Crystal record: Cd5S2Te3 (R-3m)

Cd5S2Te3 was modelled from Ge5S2Te3 (Cm; itself made from GeTe by substitution) by replacing Ge by Pb, then replacing Pb by Cd.

VASP relaxed the cell in r2SCAN, with PBE PAW potentials (S, Cd, Te), a 450 eV cutoff, Gaussian smearing of 0.1 eV. That geometry also served for SOGGA (VASP). A copy was also relaxed with PBEsol (VASP) and the machine-learned potential PET-OMAD-S.

Computing times, on virtual CPUs of a shared Intel Xeon server
Method | k-points | One run
r2SCAN (VASP) | 8×8×8 | 3 min on 8 CPUs
PBEsol (VASP) | 8×8×8 | 3.5 min on 2 CPUs
SOGGA (VASP) | 8×8×8 | 5.4 min on 2 CPUs
HSE06 (VASP) | 5×5×5 | 68 min on 16 CPUs
PET-OMAD-S | n/a | under 1 s on 1 CPU
One run is the wall time to compute the 10-atom cell from scratch, at fixed geometry with those k-points, plus any analysis of its bands, orbitals and charges, which differs between methods.

A machine-learned potential finds that this structure, once disturbed, distorts and gains at least 74 meV per atom. The formation energy's elemental references include the S8 molecule. SOGGA is a GGA for solids, which keeps the gradient expansion to second order. The density of states is a broadened average over interpolated bands, and can be 20% or more from the value at the Fermi level itself.

The crystal is trigonal (R-3m). Its primitive cell in extended XYZ format, in Å:
10
Lattice="3.5678 -2.0604 -0.081 3.5678 2.0604 -0.081 -1.994 0 16.9986" pbc="T T T"
S 4.696 0 1.616
S 2.469 0 8.322
Cd 7.041 0 0.087
Cd 2.352 0 3.177
Cd 4.813 0 6.761
Cd 0.124 0 9.851
Cd 2.585 0 13.468
Te 0.015 0 5.05
Te 4.923 0 11.592
Te 0.248 0 15.345

At 0 K, PET-OMAD-S finds no imaginary vibration in a supercell of 40 atoms.

Method | Formation energy (eV/atom) | Volume per atom (Å³) | Bulk modulus (GPa) | Density of states at E_F (states/eV per atom)
r2SCAN | −0.468 | 24.93 | n/a | 0.21
PBEsol | −0.326 | 24.02 | n/a | 0.27
PET-OMAD-S | −0.333 | 23.97 | 62 | n/a
SOGGA | n/a | n/a | n/a | 0.28

It has no band gap in r2SCAN, and the states at the Fermi level are mainly Te p.